Relaxed structures: Au2Sn3

In Au2Sn3, one Au atom in 12 was replaced by Ag, Cd or Pt. All runs used one cell of 30 atoms, in which the atoms and the lattice relaxed.

Au2Sn3 (R-3c), relaxed in PBEsol:
{"group": "R-3c", "cell": {"a": 7.261, "c": 16.077}, "sites": [["Au", "12c", 0, 0, 0.158], ["Sn", "18e", 0, 0.3338, 0.25]]}

Au2Sn3 (R-3c), relaxed in r2SCAN+D3(BJ)-ATM:
{"group": "R-3c", "cell": {"a": 7.276, "c": 16.113}, "sites": [["Au", "12c", 0, 0, 0.1568], ["Sn", "18e", 0, 0.3321, 0.25]]}

Au2Sn3 (R-3c), relaxed in HSE06:
{"group": "R-3c", "cell": {"a": 7.305, "c": 16.127}, "sites": [["Au", "12c", 0, 0, 0.1575], ["Sn", "18e", 0, 0.3332, 0.75]]}

Au2Sn3 (R-3c), relaxed in HSEsol:
{"group": "R-3c", "cell": {"a": 7.229, "c": 15.92}, "sites": [["Au", "12c", 0, 0, 0.1579], ["Sn", "18e", 0, 0.3339, 0.75]]}

Ag substituting for Au in Au2Sn3 (R-3c), 1 in 12, relaxed in r2SCAN:
30
Lattice="-7.2961 0 0 -3.6481 -6.3186 0 0 0 16.2663" pbc="T T T"
Au -3.648 -2.106 0.126
Sn -2.436 -4.185 1.372
Sn -6.055 -2.117 1.372
Sn -2.454 -0.017 1.372
Ag 0 0 2.576
Au -7.296 -4.212 2.873
Sn -4.85 -4.176 4.053
Sn -1.254 -2.113 4.053
Sn -4.84 -0.03 4.053
Au -3.648 -2.106 5.314
Au 0 0 5.514
Sn -2.442 -4.224 6.778
Sn -6.085 -2.092 6.778
Sn -2.417 -0.003 6.778
Au -7.296 -4.212 7.972
Au -3.648 -2.106 8.295
Sn -8.496 -6.309 9.495
Sn -4.88 -4.203 9.495
Sn -8.512 -2.125 9.495
Au 0 0 10.674
Au -7.296 -4.212 11.01
Sn -2.446 -4.221 12.191
Sn -6.08 -2.09 12.191
Sn -2.418 -0.008 12.191
Au -3.648 -2.106 13.394
Au 0 0 13.71
Sn -4.868 -4.206 14.911
Sn -1.22 -2.113 14.911
Sn -4.856 0 14.911
Au -7.296 -4.212 16.132

Ag substituting for Au in Au2Sn3 (R-3c), 1 in 12, relaxed in PBEsol:
30
Lattice="-7.2619 0 0 -3.631 -6.289 0 0 0 16.08" pbc="T T T"
Au -3.631 -2.096 0.117
Sn -2.438 -4.178 1.351
Sn -6.03 -2.089 1.351
Sn -2.425 -0.022 1.351
Ag 0 0 2.561
Au -7.262 -4.193 2.821
Sn -4.835 -4.156 4.008
Sn -1.245 -2.11 4.008
Sn -4.812 -0.024 4.008
Au -3.631 -2.096 5.258
Au 0 0 5.447
Sn -6.031 -6.283 6.702
Sn -9.687 -4.213 6.702
Sn -6.067 -2.082 6.702
Au -7.262 -4.193 7.895
Au -3.631 -2.096 8.186
Sn -4.844 -4.186 9.384
Sn -1.215 -2.102 9.384
Sn -4.835 -0.001 9.384
Au 0 0 10.569
Au -7.262 -4.193 10.867
Sn -2.427 -4.188 12.052
Sn -6.045 -2.093 12.052
Sn -2.421 -0.008 12.052
Au -3.631 -2.096 13.258
Au 0 0 13.534
Sn -8.475 -6.279 14.744
Sn -4.849 -4.2 14.744
Sn -8.462 -2.099 14.744
Au -7.262 -4.193 15.959

Ag substituting for Au in Au2Sn3 (R-3c), 1 in 12, relaxed in r2SCAN+D3(BJ)-ATM:
30
Lattice="-7.2767 0 0 -3.6384 -6.3018 0 0 0 16.1216" pbc="T T T"
Au -3.638 -2.101 0.128
Sn -2.432 -4.177 1.359
Sn -6.04 -2.107 1.359
Sn -2.443 -0.018 1.359
Ag 0 0 2.55
Au -7.277 -4.201 2.847
Sn -4.839 -4.166 4.018
Sn -1.249 -2.108 4.018
Sn -4.827 -0.028 4.018
Au -3.638 -2.101 5.262
Au 0 0 5.469
Sn -2.436 -4.214 6.72
Sn -6.07 -2.085 6.72
Sn -2.409 -0.003 6.72
Au -7.277 -4.201 7.898
Au -3.638 -2.101 8.224
Sn -8.474 -6.294 9.411
Sn -4.866 -4.192 9.411
Sn -8.49 -2.118 9.411
Au 0 0 10.575
Au -7.277 -4.201 10.916
Sn -2.439 -4.207 12.082
Sn -6.062 -2.086 12.082
Sn -2.414 -0.009 12.082
Au -3.638 -2.101 13.273
Au 0 0 13.588
Sn -8.484 -6.3 14.779
Sn -4.855 -4.197 14.779
Sn -8.491 -2.106 14.779
Au -7.277 -4.201 15.986

Ag substituting for Au in Au2Sn3 (R-3c), 1 in 12, relaxed in HSE06:
30
Lattice="-7.3085 0 0 -3.6543 -6.3294 0 0 0 16.142" pbc="T T T"
Au -3.654 -2.11 0.116
Sn -2.444 -4.193 1.354
Sn -6.063 -2.117 1.354
Sn -2.456 -0.02 1.354
Ag 0 0 2.559
Au -7.309 -4.22 2.839
Sn -4.873 -4.185 4.038
Sn -1.248 -2.128 4.038
Sn -4.842 -0.017 4.038
Au -3.654 -2.11 5.273
Au 0 0 5.478
Sn -6.077 -6.324 6.726
Sn -9.747 -4.234 6.726
Sn -6.102 -2.101 6.726
Au -7.309 -4.22 7.925
Au -3.654 -2.11 8.224
Sn -4.878 -4.21 9.424
Sn -1.223 -2.12 9.424
Sn -4.861 0 9.424
Au 0 0 10.601
Au -7.309 -4.22 10.916
Sn -2.442 -4.22 12.099
Sn -6.088 -2.104 12.099
Sn -2.433 -0.005 12.099
Au -3.654 -2.11 13.293
Au 0 0 13.594
Sn -8.524 -6.323 14.795
Sn -4.879 -4.221 14.795
Sn -8.522 -2.115 14.795
Au -7.309 -4.22 16.007

Ag substituting for Au in Au2Sn3 (R-3c), 1 in 12, relaxed in HSEsol:
30
Lattice="-7.2326 0 0 -3.6163 -6.2636 0 0 0 15.9222" pbc="T T T"
Au -3.616 -2.088 0.114
Sn -2.426 -4.156 1.335
Sn -6.003 -2.085 1.335
Sn -2.42 -0.022 1.335
Ag 0 0 2.532
Au -7.233 -4.176 2.789
Sn -4.826 -4.144 3.985
Sn -1.231 -2.107 3.985
Sn -4.792 -0.012 3.985
Au -3.616 -2.088 5.198
Au 0 0 5.405
Sn -6.014 -6.256 6.633
Sn -9.643 -4.19 6.633
Sn -6.04 -2.081 6.633
Au -7.233 -4.176 7.822
Au -3.616 -2.088 8.108
Sn -4.823 -4.169 9.293
Sn -1.211 -2.092 9.293
Sn -4.815 -0.002 9.293
Au 0 0 10.462
Au -7.233 -4.176 10.763
Sn -2.417 -4.169 11.93
Sn -6.018 -2.086 11.93
Sn -2.414 -0.009 11.93
Au -3.616 -2.088 13.127
Au 0 0 13.397
Sn -8.443 -6.254 14.598
Sn -4.827 -4.185 14.598
Sn -8.428 -2.088 14.598
Au -7.233 -4.176 15.792

Cd substituting for Au in Au2Sn3 (R-3c), 1 in 12, relaxed in r2SCAN:
30
Lattice="-7.3253 0 0 -3.6626 -6.3439 0 0 0 16.3128" pbc="T T T"
Au -3.663 -2.115 0.044
Sn -2.394 -4.083 1.382
Sn -6.002 -2.229 1.382
Sn -2.592 -0.031 1.382
Cd 0 0 2.524
Au -7.325 -4.229 2.888
Sn -8.45 -6.324 4.186
Sn -4.949 -4.155 4.186
Sn -8.577 -2.208 4.186
Au -3.663 -2.115 5.379
Au 0 0 5.497
Sn -6.086 -6.326 6.805
Sn -9.761 -4.254 6.805
Sn -6.129 -2.107 6.805
Au -7.325 -4.229 8.013
Au -3.663 -2.115 8.324
Sn -8.518 -6.341 9.536
Sn -4.9 -4.207 9.536
Sn -8.558 -2.14 9.536
Au 0 0 10.69
Au -7.325 -4.229 11.044
Sn -2.454 -4.24 12.209
Sn -6.108 -2.099 12.209
Sn -2.427 -0.005 12.209
Au -3.663 -2.115 13.392
Au 0 0 13.743
Sn -8.513 -6.319 14.88
Sn -4.922 -4.213 14.88
Sn -8.541 -2.156 14.88
Au -7.325 -4.229 16.155

Cd substituting for Au in Au2Sn3 (R-3c), 1 in 12, relaxed in PBEsol:
30
Lattice="-7.2932 0 0 -3.6466 -6.3161 0 0 0 16.1129" pbc="T T T"
Au -3.647 -2.105 0.023
Sn -2.404 -4.066 1.374
Sn -5.966 -2.201 1.374
Sn -2.57 -0.049 1.374
Cd 0 0 2.49
Au -7.293 -4.211 2.838
Sn -8.413 -6.303 4.119
Sn -4.922 -4.135 4.119
Sn -8.545 -2.195 4.119
Au -3.647 -2.105 5.325
Au 0 0 5.415
Sn -6.04 -6.297 6.738
Sn -9.727 -4.253 6.738
Sn -6.113 -2.082 6.738
Au -7.293 -4.211 7.919
Au -3.647 -2.105 8.215
Sn -4.866 -4.196 9.413
Sn -1.226 -2.115 9.413
Sn -4.848 -0.004 9.413
Au 0 0 10.579
Au -7.293 -4.211 10.888
Sn -2.435 -4.211 12.061
Sn -6.076 -2.102 12.061
Sn -2.429 -0.004 12.061
Au -3.647 -2.105 13.238
Au 0 0 13.558
Sn -8.489 -6.279 14.705
Sn -4.904 -4.213 14.705
Sn -8.486 -2.141 14.705
Au -7.293 -4.211 15.978

Cd substituting for Au in Au2Sn3 (R-3c), 1 in 12, relaxed in r2SCAN+D3(BJ)-ATM:
30
Lattice="-7.3087 0 0 -3.6543 -6.3295 0 0 0 16.1599" pbc="T T T"
Au -3.654 -2.11 0.045
Sn -2.392 -4.076 1.372
Sn -5.988 -2.22 1.372
Sn -2.583 -0.034 1.372
Cd 0 0 2.486
Au -7.309 -4.22 2.866
Sn -8.435 -6.317 4.136
Sn -4.929 -4.147 4.136
Sn -8.562 -2.195 4.136
Au -3.654 -2.11 5.327
Au 0 0 5.445
Sn -6.066 -6.313 6.747
Sn -9.743 -4.249 6.747
Sn -6.117 -2.097 6.747
Au -7.309 -4.22 7.934
Au -3.654 -2.11 8.252
Sn -8.502 -6.327 9.446
Sn -4.887 -4.2 9.446
Sn -8.537 -2.132 9.446
Au 0 0 10.59
Au -7.309 -4.22 10.941
Sn -2.446 -4.231 12.097
Sn -6.095 -2.096 12.097
Sn -2.422 -0.003 12.097
Au -3.654 -2.11 13.26
Au 0 0 13.621
Sn -8.497 -6.304 14.744
Sn -4.909 -4.206 14.744
Sn -8.52 -2.149 14.744
Au -7.309 -4.22 16.002

Cd substituting for Au in Au2Sn3 (R-3c), 1 in 12, relaxed in HSE06:
30
Lattice="-7.3386 0 0 -3.6693 -6.3554 0 0 0 16.2034" pbc="T T T"
Au -3.669 -2.118 0.028
Sn -2.408 -4.085 1.372
Sn -6.003 -2.228 1.372
Sn -2.597 -0.043 1.372
Cd 0 0 2.507
Au -7.339 -4.237 2.848
Sn -8.455 -6.32 4.173
Sn -4.976 -4.163 4.173
Sn -8.584 -2.228 4.173
Au -3.669 -2.118 5.339
Au 0 0 5.46
Sn -6.092 -6.335 6.767
Sn -9.778 -4.267 6.767
Sn -6.145 -2.109 6.767
Au -7.339 -4.237 7.969
Au -3.669 -2.118 8.262
Sn -4.901 -4.213 9.476
Sn -1.24 -2.138 9.476
Sn -4.867 -0.005 9.476
Au 0 0 10.623
Au -7.339 -4.237 10.962
Sn -2.452 -4.241 12.124
Sn -6.115 -2.111 12.124
Sn -2.44 -0.004 12.124
Au -3.669 -2.118 13.299
Au 0 0 13.64
Sn -8.533 -6.322 14.775
Sn -4.936 -4.229 14.775
Sn -8.547 -2.16 14.775
Au -7.339 -4.237 16.049

Cd substituting for Au in Au2Sn3 (R-3c), 1 in 12, relaxed in HSEsol:
30
Lattice="-7.2654 0 0 -3.6327 -6.292 0 0 0 15.9582" pbc="T T T"
Au -3.633 -2.097 0.044
Sn -2.386 -4.066 1.337
Sn -5.961 -2.193 1.337
Sn -2.551 -0.033 1.337
Cd 0 0 2.475
Au -7.265 -4.195 2.798
Sn -8.373 -6.258 4.107
Sn -4.924 -4.122 4.107
Sn -8.499 -2.204 4.107
Au -3.633 -2.097 5.262
Au 0 0 5.374
Sn -6.026 -6.275 6.67
Sn -9.686 -4.228 6.67
Sn -6.084 -2.082 6.67
Au -7.265 -4.195 7.845
Au -3.633 -2.097 8.137
Sn -4.845 -4.179 9.327
Sn -1.224 -2.106 9.327
Sn -4.83 -0.007 9.327
Au 0 0 10.479
Au -7.265 -4.195 10.78
Sn -2.421 -4.191 11.944
Sn -6.052 -2.099 11.944
Sn -2.425 -0.002 11.944
Au -3.633 -2.097 13.111
Au 0 0 13.42
Sn -8.462 -6.266 14.568
Sn -4.873 -4.196 14.568
Sn -8.461 -2.122 14.568
Au -7.265 -4.195 15.794

Pt substituting for Au in Au2Sn3 (R-3c), 1 in 12, relaxed in r2SCAN:
30
Lattice="-7.2586 0 0 -3.6293 -6.2861 0 0 0 16.3024" pbc="T T T"
Au -3.629 -2.095 0.232
Sn -5.938 -6.259 1.333
Sn -9.71 -4.301 1.333
Sn -6.128 -2.013 1.333
Pt 0 0 2.635
Au -7.259 -4.191 2.842
Sn -4.804 -4.224 4.006
Sn -1.199 -2.048 4.006
Sn -4.885 -0.014 4.006
Au -3.629 -2.095 5.246
Au 0 0 5.59
Sn -2.432 -4.176 6.782
Sn -6.03 -2.091 6.782
Sn -2.425 -0.018 6.782
Au -7.259 -4.191 7.994
Au -3.629 -2.095 8.292
Sn -8.461 -6.276 9.509
Sn -4.851 -4.19 9.509
Sn -8.463 -2.106 9.509
Au 0 0 10.715
Au -7.259 -4.191 11.031
Sn -2.433 -4.198 12.236
Sn -6.048 -2.08 12.236
Sn -2.406 -0.008 12.236
Au -3.629 -2.095 13.467
Au 0 0 13.746
Sn -4.81 -4.184 14.994
Sn -1.23 -2.074 14.994
Sn -4.848 -0.029 14.994
Au -7.259 -4.191 16.168

Pt substituting for Au in Au2Sn3 (R-3c), 1 in 12, relaxed in PBEsol:
30
Lattice="-7.2244 0 0 -3.6122 -6.2565 0 0 0 16.1242" pbc="T T T"
Au -3.612 -2.086 0.216
Sn -5.907 -6.24 1.315
Sn -9.675 -4.277 1.315
Sn -6.091 -1.996 1.315
Pt 0 0 2.62
Au -7.224 -4.171 2.797
Sn -4.788 -4.186 3.963
Sn -1.206 -2.054 3.963
Sn -4.843 -0.017 3.963
Au -3.612 -2.086 5.211
Au 0 0 5.513
Sn -2.409 -4.171 6.707
Sn -6.019 -2.085 6.707
Sn -2.408 -0.001 6.707
Au -7.224 -4.171 7.928
Au -3.612 -2.086 8.186
Sn -4.811 -4.171 9.405
Sn -1.207 -2.081 9.405
Sn -4.819 -0.005 9.405
Au 0 0 10.619
Au -7.224 -4.171 10.892
Sn -2.411 -4.163 12.103
Sn -6.012 -2.086 12.103
Sn -2.413 -0.007 12.103
Au -3.612 -2.086 13.336
Au 0 0 13.581
Sn -4.795 -4.175 14.826
Sn -1.211 -2.066 14.826
Sn -4.83 -0.016 14.826
Au -7.224 -4.171 16.002

Pt substituting for Au in Au2Sn3 (R-3c), 1 in 12, relaxed in r2SCAN+D3(BJ)-ATM:
30
Lattice="-7.2376 0 0 -3.6188 -6.2679 0 0 0 16.1726" pbc="T T T"
Au -3.619 -2.089 0.229
Sn -5.922 -6.244 1.321
Sn -9.685 -4.285 1.321
Sn -6.106 -2.006 1.321
Pt 0 0 2.615
Au -7.238 -4.179 2.822
Sn -4.793 -4.209 3.978
Sn -1.196 -2.046 3.978
Sn -4.867 -0.013 3.978
Au -3.619 -2.089 5.205
Au 0 0 5.553
Sn -2.42 -4.166 6.726
Sn -6.016 -2.089 6.726
Sn -2.42 -0.013 6.726
Au -7.238 -4.179 7.931
Au -3.619 -2.089 8.227
Sn -8.439 -6.262 9.433
Sn -4.833 -4.177 9.433
Sn -8.441 -2.096 9.433
Au 0 0 10.631
Au -7.238 -4.179 10.943
Sn -2.423 -4.184 12.139
Sn -6.03 -2.078 12.139
Sn -2.403 -0.006 12.139
Au -3.619 -2.089 13.356
Au 0 0 13.642
Sn -4.802 -4.171 14.868
Sn -1.224 -2.073 14.868
Sn -4.83 -0.023 14.868
Au -7.238 -4.179 16.039

Pt substituting for Au in Au2Sn3 (R-3c), 1 in 12, relaxed in HSE06:
30
Lattice="-7.2637 0 0 -3.6319 -6.2906 0 0 0 16.1915" pbc="T T T"
Au -3.632 -2.097 0.218
Sn -5.94 -6.272 1.328
Sn -9.725 -4.301 1.328
Sn -6.126 -2.008 1.328
Pt 0 0 2.62
Au -7.264 -4.194 2.821
Sn -4.805 -4.22 3.972
Sn -1.207 -2.051 3.972
Sn -4.884 -0.019 3.972
Au -3.632 -2.097 5.22
Au 0 0 5.551
Sn -2.422 -4.186 6.73
Sn -6.046 -2.1 6.73
Sn -2.428 -0.004 6.73
Au -7.264 -4.194 7.958
Au -3.632 -2.097 8.221
Sn -4.839 -4.192 9.445
Sn -1.214 -2.094 9.445
Sn -4.843 -0.004 9.445
Au 0 0 10.66
Au -7.264 -4.194 10.941
Sn -2.424 -4.193 12.159
Sn -6.051 -2.095 12.159
Sn -2.421 -0.003 12.159
Au -3.632 -2.097 13.384
Au 0 0 13.65
Sn -4.826 -4.191 14.884
Sn -1.221 -2.084 14.884
Sn -4.849 -0.016 14.884
Au -7.264 -4.194 16.073

Pt substituting for Au in Au2Sn3 (R-3c), 1 in 12, relaxed in HSEsol:
30
Lattice="-7.1886 0 0 -3.5943 -6.2255 0 0 0 15.9876" pbc="T T T"
Au -3.594 -2.075 0.199
Sn -5.886 -6.213 1.314
Sn -9.626 -4.247 1.314
Sn -6.054 -1.991 1.314
Pt 0 0 2.587
Au -7.189 -4.15 2.785
Sn -4.757 -4.168 3.925
Sn -1.2 -2.036 3.925
Sn -4.825 -0.021 3.925
Au -3.594 -2.075 5.168
Au 0 0 5.473
Sn -5.994 -6.221 6.644
Sn -9.579 -4.149 6.644
Sn -5.992 -2.081 6.644
Au -7.189 -4.15 7.867
Au -3.594 -2.075 8.109
Sn -4.782 -4.146 9.33
Sn -1.207 -2.069 9.33
Sn -4.794 -0.011 9.33
Au 0 0 10.531
Au -7.189 -4.15 10.798
Sn -2.395 -4.145 12.006
Sn -5.987 -2.079 12.006
Sn -2.401 -0.001 12.006
Au -3.594 -2.075 13.218
Au 0 0 13.471
Sn -4.782 -4.152 14.692
Sn -1.202 -2.065 14.692
Sn -4.799 -0.008 14.692
Au -7.189 -4.15 15.876
